Relaxed structures: CaRhSb2

Films of CaRhSb2 with (11-20) faces were cut to different thicknesses. Each has the bulk's composition, and bare surfaces. Indices refer to the conventional cell of the ordered crystal (R3m). The in-plane lattice was held at the bulk's, and all atoms relaxed.

CaRhSb2 (R3m), relaxed in PBEsol (VASP):
{"group": "R3m", "cell": {"a": 4.259, "c": 18.304}, "sites": [["Ca", "3a", 0, 0, 0.9996], ["Rh", "3a", 0, 0, 0.177], ["Sb", "3a", 0, 0, 0.5638], ["Sb", "3a", 0, 0, 0.7806]]}

The (11-20) surface of CaRhSb2 (R3m), 4.3 Å film, relaxed in r2SCAN (VASP):
8
Lattice="6.7248 0.0377 0 -2.7497 6.8655 0 0 0 15.1258" pbc="T T F"
Sb 2.091 0.012 5.997
Sb 2.544 4.558 6.284
Ca -1.232 3.406 6.645
Rh 2.196 2.233 7.329
Rh 0.821 5.666 7.797
Ca -2.607 6.839 8.481
Sb 3.918 1.125 8.842
Sb 0.716 3.445 9.129

The (11-20) surface of CaRhSb2 (R3m), 4.3 Å film, relaxed in PBEsol (VASP):
8
Lattice="6.5778 -0.0145 0 -2.7428 6.8483 0 0 0 15.1258" pbc="T T F"
Sb -0.273 6.681 5.936
Sb 2.158 4.598 6.217
Ca -1.284 3.53 6.928
Rh 2.053 2.148 7.003
Rh 0.682 5.572 8.123
Ca 0.088 0.106 8.198
Sb 3.53 1.174 8.909
Sb 1.098 3.257 9.189

The (11-20) surface of CaRhSb2 (R3m), 6.4 Å film, relaxed in r2SCAN (VASP):
12
Lattice="6.7248 0.0377 0 -2.7497 6.8655 0 0 0 17.2515" pbc="T T F"
Sb -0.219 6.57 6.169
Ca 5.231 3.669 6.576
Sb 2.241 4.925 6.622
Rh 2.44 2.253 6.751
Sb 3.915 1.265 8.626
Sb 0.798 2.934 8.626
Rh 0.421 5.556 8.626
Ca -2.525 6.71 8.626
Rh 2.44 2.253 10.5
Sb 2.241 4.925 10.629
Ca 5.231 3.669 10.676
Sb -0.219 6.57 11.083

The (11-20) surface of CaRhSb2 (R3m), 6.4 Å film, relaxed in PBEsol (VASP):
12
Lattice="6.5778 -0.0145 0 -2.7428 6.8483 0 0 0 17.2515" pbc="T T F"
Sb -0.291 6.556 6.188
Ca 5.111 3.606 6.573
Sb 2.143 4.885 6.617
Rh 2.383 2.237 6.757
Sb 3.843 1.218 8.626
Sb 0.748 2.893 8.626
Rh 0.351 5.504 8.626
Ca -2.516 6.658 8.626
Rh 2.383 2.237 10.495
Sb 2.143 4.885 10.634
Ca 5.111 3.606 10.679
Sb -0.291 6.556 11.064

The (11-20) surface of CaRhSb2 (R3m), 8.5 Å film, relaxed in r2SCAN (VASP):
16
Lattice="6.7248 0.0377 0 -2.7497 6.8655 0 0 0 19.3773" pbc="T T F"
Sb -0.116 6.581 6.189
Ca 5.21 3.687 6.544
Sb 2.279 4.909 6.576
Rh 2.525 2.235 6.752
Sb 0.761 2.953 8.493
Ca -2.648 6.781 8.463
Rh 0.607 5.625 8.689
Sb 3.804 1.416 8.818
Sb 2.43 4.848 10.559
Rh 1.982 2.192 10.688
Ca -1.273 3.348 10.915
Sb -0.614 6.386 10.884
Rh 1.15 5.668 12.626
Ca 6.585 0.255 12.834
Sb 3.654 1.476 12.801
Sb 1.258 3.148 13.188

The (11-20) surface of CaRhSb2 (R3m), 8.5 Å film, relaxed in PBEsol (VASP):
16
Lattice="6.5778 -0.0145 0 -2.7428 6.8483 0 0 0 19.3773" pbc="T T F"
Sb -0.167 6.583 6.206
Sb 2.177 4.85 6.541
Ca 5.108 3.643 6.553
Rh 2.451 2.225 6.78
Ca -2.649 6.743 8.431
Sb 0.706 2.913 8.537
Rh 0.539 5.57 8.656
Sb 3.72 1.371 8.834
Sb 2.349 4.795 10.543
Rh 1.911 2.146 10.721
Sb -0.666 6.338 10.841
Ca -1.278 3.319 10.947
Rh 1.08 5.649 12.597
Ca 6.48 0.219 12.824
Sb 3.549 1.426 12.836
Sb 1.205 3.159 13.172
